Relaxed structures: Mg2RuGa

In Mg2RuGa, every Ga atom was replaced by Al or In. Each began in the structure of Mg2RuGa, and the atoms and the lattice relaxed within its symmetry.

Mg2RuGa (P63/mmc), relaxed in PBEsol (VASP):
{"group": "P6_3/mmc", "cell": {"a": 4.32, "c": 8.562}, "sites": [["Ga", "2b", 0, 0, 0.25], ["Mg", "4f", "1/3", "2/3", 0.5806], ["Ru", "2c", "1/3", "2/3", 0.25]]}

Mg2RuGa (P63/mmc), relaxed in TM (VASP):
{"group": "P6_3/mmc", "cell": {"a": 4.327, "c": 8.499}, "sites": [["Ga", "2b", 0, 0, 0.25], ["Mg", "4f", "1/3", "2/3", 0.5805], ["Ru", "2c", "1/3", "2/3", 0.25]]}

Mg2RuAl (P63/mmc), relaxed in PBEsol (VASP):
{"group": "P6_3/mmc", "cell": {"a": 4.329, "c": 8.555}, "sites": [["Al", "2b", 0, 0, 0.25], ["Mg", "4f", "1/3", "2/3", 0.579], ["Ru", "2c", "1/3", "2/3", 0.25]]}

Mg2RuAl (P63/mmc), relaxed in TM (VASP):
{"group": "P6_3/mmc", "cell": {"a": 4.331, "c": 8.511}, "sites": [["Al", "2b", 0, 0, 0.25], ["Mg", "4f", "1/3", "2/3", 0.579], ["Ru", "2c", "1/3", "2/3", 0.25]]}

Mg2RuIn (P63/mmc), relaxed in PBEsol (VASP):
{"group": "P6_3/mmc", "cell": {"a": 4.593, "c": 8.354}, "sites": [["In", "2b", 0, 0, 0.25], ["Mg", "4f", "1/3", "2/3", 0.5762], ["Ru", "2c", "1/3", "2/3", 0.25]]}

Mg2RuIn (P63/mmc), relaxed in TM (VASP):
{"group": "P6_3/mmc", "cell": {"a": 4.601, "c": 8.319}, "sites": [["In", "2b", 0, 0, 0.25], ["Mg", "4f", "1/3", "2/3", 0.5763], ["Ru", "2c", "1/3", "2/3", 0.25]]}
